Crystal record: SrLa2SnO6 (P21/c)

The starting structure is that of LaLuO3 (Pnma), with Lu replaced by equal parts of Sr and Sn in one ordered arrangement.

How was it computed?
The geometry is from PBEsol (GPAW, 800 eV cutoff) under symmetry constraints. Single-point runs followed with the hybrid HSE06@PBE (GPAW). Values from the machine-learned potential SevenNet-0 follow a separate relaxation.

Computing times, on virtual CPUs of a shared server
Method | k-points | One run
PBEsol (GPAW) | 3×4×4 | 30 min on 8 CPUs
SCAN (VASP) | 3×4×4 | not given
HSE06@PBE (GPAW) | 2×2×2 | 6.7 min on 6 CPUs
SevenNet-0 | n/a | under 1 s on 1 CPU
One run is the wall time to compute the 20-atom cell from scratch, at fixed geometry with those k-points, plus any analysis of its bands, orbitals and charges, which differs between methods.

Where are the atoms?
The crystal is monoclinic (P21/c). Its primitive cell in extended XYZ format, in Å:
20
Lattice="9.1567 0 0.0936 0 5.6404 0 0.068 0 5.9923" pbc="T T T"
O 0.528 3.988 1.74
O 0.562 4.472 4.736
O 8.696 1.652 4.346
O 3.5 3.977 1.788
O 5.691 1.157 1.301
O 3.534 4.484 4.785
O 1.942 0.677 2.748
O 8.662 1.168 1.35
O 5.725 1.663 4.297
O 7.249 3.497 0.342
O 1.976 2.143 5.744
O 7.283 4.963 3.338
Sr 4.578 2.82 0.047
Sr 4.612 0 3.043
Sn 0.034 0 2.996
Sn 0 2.82 0
La 7.096 0.22 5.742
La 2.163 3.04 3.34
La 2.129 5.421 0.344
La 7.062 2.6 2.745

What does the calculation predict?
Method | Band gap (eV) | Formation energy (eV/atom) | Volume per atom (Å³) | Bulk modulus (GPa)
PBEsol | 1.86 | −2.758 | 15.47 | n/a
HSE06@PBE | 3.44 | n/a | n/a | n/a
SevenNet-0 | n/a | −2.735 | 16.06 | 83

In PBEsol the gap is nearly direct; the valence edge is mainly O p; the conduction edge is mainly Sn s and O p.

What is known of its stability?
At 0 K, SevenNet-0 finds no imaginary vibration in a supercell of 80 atoms.